Relaxed structures from a DFT study of Ta on Ca's site in CaF2 (Fm-3m)

They can include metastable forms and reference structures, such as a clean host or a free molecule. Learned potentials proposed many of the starting structures, and made any amorphous part.

A periodic cell (19 Ca, 40 F and 1 Ta atoms, charge -1, net moment 2 μB), relaxed in DD-RSH-CAM:
60
Lattice="-2.7192 5.4383 8.1575 8.1575 5.4383 2.7192 -8.1575 5.4383 -2.7192" pbc="T T T"
F -4.13 4.028 -1.334
F -6.332 7.123 -0.915
Ca -2.744 2.711 0.024
Ca -5.447 5.399 0.04
Ca -0.04 5.399 -0.006
Ca -2.761 8.094 -0.035
F -0.061 2.198 0.315
F -1.387 6.793 1.342
F -1.326 9.461 1.251
F -4.118 4.054 1.408
F -1.457 4.102 1.372
F 1.354 4.243 1.35
F -4.091 6.772 1.368
F 4.045 6.772 1.379
F 1.338 6.878 1.362
F -4.075 9.483 1.366
F 1.266 9.645 1.358
F -6.834 6.732 1.519
Ca 0.035 2.696 2.64
Ca -2.745 5.426 2.73
Ca 2.722 5.431 2.725
Ca -5.467 8.121 2.726
Ca 0 8.154 2.704
Ca -2.765 10.875 2.723
Ta 7.566 5.669 2.898
F -9.364 9.324 3.906
F -1.383 4.076 4.008
F -1.392 6.796 4.021
F -1.385 9.497 4.029
F 1.367 4.042 4.07
F -4.12 6.756 4.08
F 1.316 6.764 4.066
F 3.981 6.812 4.128
F -6.746 9.5 4.088
F -4.071 9.465 4.077
F 1.334 9.463 4.094
F -4.105 12.21 4.091
F -1.4 12.239 4.07
Ca -0.022 5.379 5.419
Ca -2.709 8.118 5.446
Ca -5.435 10.841 5.423
Ca -0.05 10.859 5.436
Ca -2.686 13.581 5.442
Ca 2.666 8.124 5.467
F -4.161 6.724 6.712
F -1.331 6.724 6.66
F 1.338 6.77 6.795
F -4.132 9.493 6.772
F -1.393 9.488 6.751
F 1.3 9.49 6.794
F 4.031 9.484 6.849
F -6.652 12.144 6.77
F -1.381 12.145 6.815
F -4.04 12.234 6.785
F 1.323 12.216 6.862
Ca 2.626 10.825 8.141
Ca -0.132 8.096 8.153
Ca -0.056 13.623 8.156
F 1.349 9.456 9.496
F 4.135 9.534 9.595

A periodic cell (19 Ca, 40 F and 1 Ta atoms, charge -2, net moment 3 μB), relaxed in DD-RSH-CAM:
60
Lattice="-2.7192 5.4383 8.1575 8.1575 5.4383 2.7192 -8.1575 5.4383 -2.7192" pbc="T T T"
F -6.266 7.17 -0.876
Ca -2.755 2.717 0.01
Ca -5.46 5.388 0.036
Ca -0.039 5.401 0.004
Ca -2.78 8.101 -0.03
F -0.007 2.199 0.239
F -4.097 6.759 1.344
F -1.409 6.755 1.314
F -1.319 9.361 1.287
F -4.132 4.049 1.398
F -1.464 4.102 1.357
F 1.333 4.217 1.352
F 1.31 6.784 1.367
F 4.011 6.782 1.373
F -4.101 9.464 1.379
F -6.829 6.716 1.527
F 1.523 9.367 1.523
Ca 0.003 2.626 2.583
Ca -2.749 5.417 2.713
Ca 2.704 5.408 2.726
Ca -5.468 8.116 2.71
Ca 0.009 8.146 2.707
Ca -2.765 10.892 2.727
Ta 7.319 5.734 2.964
F -9.384 9.384 3.95
F -1.395 4.07 4.017
F -4.133 6.746 4.007
F -1.42 6.782 3.962
F 1.352 4.028 4.068
F 1.282 6.756 4.072
F 3.889 6.804 4.136
F -6.749 9.485 4.074
F -4.078 9.465 4.077
F -1.388 9.497 4.053
F -4.075 12.228 4.101
F 1.319 9.463 4.167
F -1.406 12.245 4.165
Ca -0.008 5.373 5.404
Ca -2.692 8.133 5.447
Ca -5.413 10.844 5.418
Ca -0.057 10.867 5.445
Ca 2.656 8.123 5.485
Ca -2.69 13.615 5.47
F -1.129 6.914 6.508
F -4.154 6.796 6.569
F 1.414 6.743 6.801
F -6.759 9.49 6.792
F -4.1 9.535 6.77
F 1.295 9.487 6.826
F 4.024 9.49 6.847
F -1.397 9.56 6.764
F -6.628 12.143 6.76
F -1.372 12.195 6.848
F -4.026 12.265 6.787
F 1.324 12.211 6.859
Ca -0.159 8.114 8.152
Ca 2.627 10.84 8.152
Ca -0.042 13.606 8.171
F 1.312 9.463 9.498
F 4.037 9.558 9.578

A periodic cell (19 Ca, 40 F and 1 Ta atoms, charge -3, net moment 2 μB), relaxed in DD-RSH-CAM:
60
Lattice="-2.7192 5.4383 8.1575 8.1575 5.4383 2.7192 -8.1575 5.4383 -2.7192" pbc="T T T"
F -4.055 6.752 -1.304
F -6.657 6.984 -1.284
Ca -2.663 2.73 -0.004
Ca -5.444 5.48 -0.026
Ca -2.614 8.272 -0.008
Ta -0.254 10.62 -0.005
F -4.055 4.101 1.276
F -1.243 6.682 1.273
F -4.141 6.754 1.338
F 1.401 9.649 1.257
F -4.226 9.653 1.327
F -1.357 4.066 1.402
F 1.329 4.193 1.418
F 3.935 4.205 1.419
F -6.761 6.867 1.399
F 1.42 6.912 1.357
F -2.558 8.328 2.583
Ca -0.175 8.285 2.612
Ca -2.621 10.717 2.639
Ca 0.029 2.745 2.735
Ca -2.672 5.614 2.689
Ca 2.703 5.554 2.742
Ca -5.27 8.199 2.752
F 6.915 6.81 3.995
F 4.135 6.871 4.048
F 1.395 9.568 4.011
F -3.967 12.199 3.955
F -1.305 12.261 4.029
F -1.332 4.094 4.134
F 1.337 4.13 4.102
F -1.255 6.758 4.107
F 1.408 6.866 4.102
F -6.761 9.564 4.071
F -4.08 6.792 4.205
F -4.108 9.588 4.208
F -9.484 9.657 4.166
F -1.25 9.613 4.253
Ca -2.64 8.173 5.399
Ca -5.369 11.037 5.443
Ca 0.058 10.987 5.44
Ca 0.021 5.476 5.46
Ca 2.787 8.208 5.486
Ca -2.877 13.685 5.485
F 4.203 9.64 6.605
F -1.203 6.969 6.747
F 1.364 9.617 6.697
F 1.408 6.789 6.757
F -6.739 9.544 6.761
F -3.996 9.464 6.843
F -3.922 12.085 6.813
F -1.283 12.338 6.775
F 1.412 12.318 6.797
F -3.94 6.789 6.892
F -1.269 9.611 6.872
Ca 0.058 13.656 8.136
Ca 0.153 8.192 8.171
Ca -2.629 10.878 8.153
F 2.924 8.352 8.296
Ca 2.835 10.698 8.268
F 1.427 12.297 9.495

A periodic cell (19 Ca, 40 F and 1 Ta atoms, charge -4, net moment 3 μB), relaxed in DD-RSH-CAM:
60
Lattice="-2.7192 5.4383 8.1575 8.1575 5.4383 2.7192 -8.1575 5.4383 -2.7192" pbc="T T T"
F -4.051 6.824 -1.333
F -6.71 6.966 -1.242
Ca -2.693 2.734 -0.004
Ca 0.03 5.374 0.015
Ca -5.425 5.498 -0.031
Ca -2.631 8.264 0.027
F -4.048 4.134 1.246
F -1.381 4.12 1.303
F -1.251 6.695 1.283
F -4.142 6.831 1.329
F 1.303 4.152 1.417
F 3.893 4.219 1.413
F -6.741 6.886 1.382
F 1.394 6.897 1.362
F 1.426 9.607 1.405
F -4.287 9.659 1.353
F -2.446 8.427 2.5
Ca -0.124 8.271 2.621
Ca -2.637 10.765 2.591
Ca -2.722 5.644 2.679
Ca 2.677 5.591 2.731
Ca -0.034 2.771 2.822
Ca -5.419 8.262 2.76
F -8.385 8.386 2.936
F -1.51 4.155 3.888
F 1.306 4.264 4.044
F 1.383 6.985 4.046
F -1.399 12.172 4.028
F -4.052 12.294 3.985
F -1.267 6.769 4.146
F 4.081 6.886 4.06
F 6.821 6.969 4.126
F -6.652 9.664 4.147
F 1.435 9.663 4.105
F -4.073 6.91 4.166
F -4.041 9.649 4.156
F -1.174 9.606 4.25
Ca -2.624 8.199 5.376
Ca -5.376 11.027 5.436
Ca -0.169 5.279 5.531
Ca 2.722 8.242 5.459
Ca 0.06 11.061 5.473
Ca -2.678 13.626 5.487
F 4.015 9.761 6.539
F 1.36 6.859 6.791
F -4.048 9.419 6.776
F -6.761 9.585 6.759
F 1.303 9.584 6.791
F -3.95 12.033 6.822
F -3.947 6.765 6.886
F -1.319 6.911 6.86
F -1.346 9.496 6.864
F -1.347 12.075 6.917
F 1.491 12.24 6.873
Ca -0.074 13.698 7.995
Ta -2.792 16.132 8.016
Ca 0.042 8.199 8.201
Ca 2.809 10.775 8.254
F 3.215 8.611 8.61
F 1.41 12.321 9.509

A periodic cell (19 Ca, 40 F and 1 Ta atoms, charge -5, net moment 4 μB), relaxed in DD-RSH-CAM:
60
Lattice="-2.7192 5.4383 8.1575 8.1575 5.4383 2.7192 -8.1575 5.4383 -2.7192" pbc="T T T"
F -6.936 6.877 -1.413
F -4.127 6.86 -1.333
Ca -5.521 5.383 -0.14
Ca -2.746 2.787 -0.028
Ca -2.649 8.272 0.035
F -4.027 4.202 1.235
F -1.358 6.704 1.192
F -1.386 4.182 1.295
F -6.77 6.923 1.27
F -4.185 6.851 1.3
F 1.286 4.006 1.36
F 1.21 6.597 1.382
F -4.289 9.714 1.37
F 3.888 4.222 1.466
F 2.156 8.696 2.151
F -2.413 8.488 2.426
Ca -2.753 5.632 2.64
Ca -0.065 8.201 2.591
Ca -2.589 10.791 2.602
Ca 2.646 5.624 2.738
Ca -5.444 8.256 2.69
Ca -0.092 2.767 2.8
F -8.337 8.381 2.909
F -1.541 4.137 3.887
F 1.295 4.251 3.971
F 3.961 6.936 4.015
F -6.548 9.701 4.034
F -4.065 12.36 3.963
F -1.319 6.751 4.102
F 1.29 6.932 4.146
F -4.064 6.955 4.109
F -3.978 9.7 4.148
F -1.425 12.15 4.125
F -1.133 9.572 4.245
F 6.511 7.161 4.325
F 1.468 9.804 4.306
Ca -2.642 8.231 5.341
Ca 2.698 8.28 5.422
Ca -5.374 11.072 5.386
Ca -0.118 5.273 5.504
Ca 0.062 11.091 5.499
Ca -2.656 13.652 5.531
F 3.972 9.792 6.525
F -6.584 9.662 6.679
F -1.381 6.927 6.814
F 1.344 6.919 6.81
F -3.993 9.46 6.764
F -1.327 9.514 6.83
F -3.924 12.044 6.76
F 1.529 12.26 6.837
F -4.016 6.897 6.881
F 1.292 9.617 6.899
F -1.324 12.113 6.963
Ta -2.517 5.318 7.907
Ca -2.711 10.786 8.143
Ca -0.032 13.721 8.084
Ca 0.019 8.216 8.207
Ca 2.833 10.812 8.262
F 3.229 8.646 8.658
F 1.4 12.296 9.472

A periodic cell (19 Ca, 40 F and 1 Ta atoms, charge -1, net moment 4 μB), relaxed in DD-RSH-CAM:
60
Lattice="-2.7192 5.4383 8.1575 8.1575 5.4383 2.7192 -8.1575 5.4383 -2.7192" pbc="T T T"
F -6.465 7.002 -1.08
Ca -2.73 2.805 -0.023
Ca -5.473 5.395 0.01
Ca -0.021 5.41 0.009
Ca -2.778 8.068 -0.015
F -0.513 2.164 0.494
F -4.113 6.769 1.333
F -1.385 6.776 1.341
F 1.349 6.757 1.344
F -4.121 4.065 1.383
F -1.473 4.18 1.401
F 1.36 4.158 1.355
F 4.062 6.815 1.366
F -1.359 9.329 1.36
F -4.102 9.478 1.385
F -6.846 6.768 1.462
F 1.491 9.369 1.502
Ca 0.06 2.717 2.656
Ca -2.744 5.448 2.736
Ca 2.754 5.43 2.712
Ca -5.475 8.125 2.717
Ca 0.047 8.119 2.717
Ca -2.784 10.813 2.778
Ta 7.186 5.617 2.899
F -1.369 4.075 4.042
F -4.122 6.772 4
F -1.362 6.784 4.028
F -9.411 9.395 3.965
F -1.401 12.247 4.002
F 1.366 4.062 4.065
F 1.39 6.766 4.072
F 4.104 6.828 4.134
F -6.758 9.501 4.077
F -4.077 9.469 4.087
F -1.376 9.5 4.07
F 1.331 9.482 4.149
F -4.072 12.206 4.099
Ca -2.67 8.127 5.447
Ca -5.427 10.86 5.427
Ca -0.036 10.861 5.428
Ca -2.677 13.6 5.445
Ca -0.019 5.409 5.451
Ca 2.706 8.134 5.46
F -4.094 6.743 6.54
F -1.227 6.878 6.659
F 1.406 6.771 6.789
F -6.76 9.521 6.792
F -4.084 9.527 6.767
F -1.377 9.536 6.788
F 1.327 9.495 6.798
F 4.05 9.49 6.848
F -6.69 12.183 6.758
F -4.045 12.239 6.789
F -1.375 12.189 6.776
F 1.32 12.215 6.828
Ca -0.057 8.108 8.15
Ca 2.632 10.848 8.11
Ca -0.042 13.619 8.158
F 1.347 9.48 9.498
F 4.075 9.489 9.597

A periodic cell (19 Ca, 40 F and 1 Ta atoms, charge -3, net moment 4 μB), relaxed in DD-RSH-CAM:
60
Lattice="-2.7192 5.4383 8.1575 8.1575 5.4383 2.7192 -8.1575 5.4383 -2.7192" pbc="T T T"
F -4.05 6.764 -1.319
F -6.764 6.996 -1.255
Ca -5.447 5.491 -0.057
Ca -2.707 2.753 0.035
Ca -2.636 8.288 -0.003
F 1.537 9.787 1.002
F -1.246 6.704 1.236
F -4.088 4.176 1.299
F -1.383 4.168 1.294
F -4.124 6.841 1.309
F 3.875 4.182 1.423
F -6.76 6.836 1.389
F -4.262 9.717 1.354
F 1.291 4.207 1.46
F 1.426 7.031 1.491
F -2.393 8.519 2.371
Ca -0.16 8.258 2.639
Ca -2.693 5.603 2.654
Ca 2.66 5.569 2.736
Ca -5.311 8.236 2.744
Ca -2.656 10.807 2.652
Ca -0.035 2.789 2.806
F -8.952 8.922 3.539
F -1.387 4.245 3.922
F 1.388 9.54 3.934
F -4.039 12.25 3.927
F 3.964 6.941 3.992
F 1.331 4.103 4.125
F -4.026 6.852 4.148
F -6.593 9.624 4.121
F 1.32 6.829 4.156
F -1.296 6.85 4.159
F -4.008 9.601 4.163
F -1.241 9.653 4.259
F -1.323 12.329 4.286
F 6.546 7.137 4.425
Ca -2.677 8.181 5.419
Ca 2.73 8.215 5.441
Ca -5.342 11.002 5.443
Ca -2.821 13.719 5.434
Ca 0.011 5.401 5.455
Ca 0.093 10.977 5.459
F 4.124 9.668 6.602
F 1.336 9.578 6.733
F -3.786 12.053 6.71
F 1.348 6.844 6.809
F -6.737 9.539 6.803
F -4.062 9.482 6.785
F 1.535 12.284 6.786
F -1.332 6.564 6.926
F -3.946 6.876 6.931
F -1.359 9.291 6.9
F -1.065 11.908 7.093
Ta -2.885 16.141 8.041
Ca 0.11 13.592 8.117
Ca 0.077 8.151 8.221
Ca -2.663 10.807 8.153
Ca 2.8 10.742 8.25
F 3.063 8.496 8.521
F 1.452 12.258 9.476

A periodic cell (19 Ca, 40 F and 1 Ta atoms, charge -4, net moment 1 μB), relaxed in DD-RSH-CAM:
60
Lattice="-2.7192 5.4383 8.1575 8.1575 5.4383 2.7192 -8.1575 5.4383 -2.7192" pbc="T T T"
F -4.061 6.724 -1.324
F -6.636 7.014 -1.256
Ca -2.642 2.678 -0.011
Ca -5.428 5.479 -0.026
Ca -2.53 8.371 -0.009
Ta -0.361 10.532 -0.007
F -4.047 4.093 1.272
F -1.258 6.645 1.287
F 1.454 9.647 1.288
F -1.375 4.061 1.396
F 1.291 4.207 1.434
F 3.864 4.191 1.394
F -4.171 6.728 1.373
F -6.767 6.868 1.4
F 1.431 6.899 1.361
F -4.305 9.651 1.375
F -2.567 8.337 2.57
Ca -0.167 8.276 2.566
Ca -2.619 10.724 2.57
Ca 0.016 2.755 2.742
Ca -2.681 5.596 2.688
Ca 2.713 5.554 2.742
Ca -5.276 8.185 2.773
F -3.973 12.199 3.949
F 6.934 6.862 4.043
F 1.413 9.577 4.031
F -1.291 12.263 4.049
F -1.345 4.103 4.122
F 1.305 4.127 4.104
F -1.263 6.753 4.09
F 1.416 6.862 4.109
F 4.104 6.896 4.053
F -6.745 9.574 4.068
F -9.424 9.665 4.13
F -4.081 6.788 4.202
F -4.102 9.574 4.22
F -1.236 9.608 4.24
Ca 0.024 5.486 5.444
Ca -2.633 8.181 5.382
Ca -5.361 11.022 5.439
Ca 0.059 10.981 5.442
Ca 2.793 8.215 5.496
Ca -2.868 13.684 5.521
F 4.195 9.636 6.615
F -1.161 7.007 6.699
F 1.359 9.612 6.7
F 1.422 6.785 6.753
F -6.71 9.531 6.756
F -3.912 12.046 6.778
F -1.27 12.32 6.783
F 1.393 12.336 6.784
F -3.893 6.84 6.85
F -3.987 9.461 6.851
F -1.27 9.62 6.877
Ca 0.037 13.675 8.133
Ca 0.159 8.176 8.166
Ca -2.638 10.888 8.156
F 2.911 8.351 8.308
Ca 2.842 10.699 8.345
F 1.401 12.313 9.479

A periodic cell (20 Ca and 40 F atoms), relaxed in DD-RSH-CAM:
60
Lattice="-2.7192 5.4383 8.1575 8.1575 5.4383 2.7192 -8.1575 5.4383 -2.7192" pbc="T T T"
F -6.79 6.727 -1.368
Ca -2.716 2.644 -0.008
Ca -5.433 5.361 -0.015
Ca -2.712 8.083 -0.009
F -1.353 4.006 1.349
F -6.788 6.721 1.35
F -4.073 9.443 1.349
F -4.072 4.006 1.355
F 1.366 4.006 1.351
F -4.075 6.722 1.352
F -1.357 6.726 1.353
F 1.368 6.726 1.351
F -1.358 9.445 1.355
F 1.369 9.439 1.355
Ca 0.008 2.645 2.712
Ca -2.712 5.363 2.715
Ca 2.724 5.369 2.712
Ca -5.432 8.085 2.714
Ca 0.006 8.078 2.711
Ca -2.718 10.799 2.718
F -1.356 4.001 4.07
F 1.366 4.004 4.071
F -4.076 6.72 4.074
F -1.356 6.722 4.075
F 1.364 6.72 4.075
F 4.088 6.721 4.074
F 6.799 6.725 4.076
F -9.506 9.44 4.067
F -6.795 9.446 4.073
F -4.076 9.441 4.073
F -1.351 9.444 4.067
F 1.37 9.444 4.068
F -4.075 12.16 4.07
F -1.352 12.162 4.071
Ca 0.003 5.36 5.425
Ca -2.714 8.085 5.428
Ca 2.724 8.081 5.431
Ca -5.436 10.804 5.43
Ca 0.006 10.801 5.431
Ca -2.716 13.52 5.432
F -4.073 6.723 6.791
F -1.352 6.725 6.789
F 1.359 6.721 6.787
F -6.793 9.44 6.791
F -4.073 9.443 6.791
F -1.356 9.442 6.791
F 1.364 9.445 6.787
F 4.081 9.441 6.793
F -6.797 12.162 6.79
F -4.077 12.165 6.789
F -1.354 12.164 6.789
F 1.364 12.163 6.792
Ca 0.008 8.086 8.148
Ca -2.714 10.808 8.149
Ca 2.725 10.8 8.151
Ca 0.003 13.525 8.152
Ca -2.713 16.239 8.154
F 1.367 9.444 9.509
F 4.079 9.441 9.504
F 1.367 12.16 9.507

A periodic cell (19 Ca, 40 F and 1 Ta atoms, charge -3, net moment 4 μB), relaxed in HSE06:
60
Lattice="-2.7192 5.4383 8.1575 8.1575 5.4383 2.7192 -8.1575 5.4383 -2.7192" pbc="T T T"
F -4.045 4.099 -1.348
F -4.049 6.756 -1.319
F -6.758 7.003 -1.249
Ca -5.453 5.499 -0.058
Ca -2.711 2.755 0.037
Ca -2.629 8.293 -0.011
F 1.474 9.775 1.004
F -1.231 6.708 1.226
F -4.085 4.183 1.307
F -1.381 4.157 1.302
F -4.132 6.846 1.311
F 3.882 4.186 1.428
F -6.763 6.844 1.392
F -4.246 9.726 1.351
F 1.298 4.211 1.462
F 1.437 7.042 1.489
F -2.395 8.507 2.379
Ca -2.687 5.618 2.647
Ca -0.145 8.263 2.628
Ca 2.663 5.577 2.739
Ca -5.304 8.246 2.745
Ca -2.643 10.81 2.651
Ca -0.031 2.792 2.803
F -8.964 8.933 3.551
F -1.393 4.243 3.928
F 1.388 9.546 3.927
F -4.031 12.248 3.918
F 3.976 6.948 3.999
F 1.34 4.106 4.133
F 1.32 6.846 4.148
F -6.596 9.63 4.133
F -4.025 6.847 4.162
F -1.287 6.851 4.157
F -4.003 9.604 4.17
F -1.233 9.657 4.253
F -1.331 12.327 4.271
F 6.593 7.097 4.384
Ca -2.666 8.174 5.418
Ca -5.337 11.019 5.444
Ca -2.823 13.736 5.439
Ca 0.013 5.41 5.46
Ca 2.733 8.222 5.45
Ca 0.096 10.985 5.461
F 4.133 9.678 6.609
F 1.331 9.582 6.729
F -3.773 12.058 6.711
F 1.346 6.845 6.8
F -4.071 9.465 6.787
F 1.542 12.294 6.788
F -1.346 6.554 6.926
F -3.966 6.832 6.933
F -1.359 9.287 6.897
F -1.06 11.907 7.096
Ta -2.957 16.092 8.048
Ca -2.66 10.797 8.149
Ca 0.109 13.597 8.12
Ca 0.082 8.15 8.225
Ca 2.801 10.744 8.258
F 3.038 8.466 8.489
F 1.456 12.262 9.479
